Relaxed structures: NiFe

One point defect at a time was put into NiFe: Fe vacancy; Ni-on-Fe antisite. The perfect cell has 36 atoms. Its lattice was held, and the atoms relaxed.

A neutral Fe vacancy in NiFe (P-6m2), 36-atom cell, spin-polarized, relaxed in PBEsol (VASP):
{"group": "P-6m2", "cell": {"a": 7.413, "c": 8.116}, "sites": [["Fe", "1b", 0, 0, 0.5], ["Fe", "1c", "1/3", "2/3", 0], ["Fe", "1d", "1/3", "2/3", 0.5], ["Fe", "1e", "2/3", "1/3", 0], ["Fe", "1f", "2/3", "1/3", 0.5], ["Fe", "6l", 0.0021, 0.3299, 0], ["Fe", "6m", 0.0008, 0.3325, 0.5], ["Ni", "6n", 0.1101, 0.2202, 0.2478], ["Ni", "6n", 0.1105, 0.5553, 0.2495], ["Ni", "6n", 0.4432, 0.2216, 0.2503]]}

A neutral Ni-on-Fe antisite in NiFe (P-6m2), 36-atom cell, spin-polarized, relaxed in PBEsol (VASP):
{"group": "P-6m2", "cell": {"a": 7.413, "c": 8.116}, "sites": [["Fe", "1b", 0, 0, 0.5], ["Fe", "1c", "1/3", "2/3", 0], ["Fe", "1d", "1/3", "2/3", 0.5], ["Fe", "1e", "2/3", "1/3", 0], ["Fe", "1f", "2/3", "1/3", 0.5], ["Fe", "6l", 0.0006, 0.3337, 0], ["Fe", "6m", 0.0006, 0.333, 0.5], ["Ni", "1a", 0, 0, 0], ["Ni", "6n", 0.1107, 0.2213, 0.2493], ["Ni", "6n", 0.1109, 0.5554, 0.2499], ["Ni", "6n", 0.4447, 0.2223, 0.2503]]}
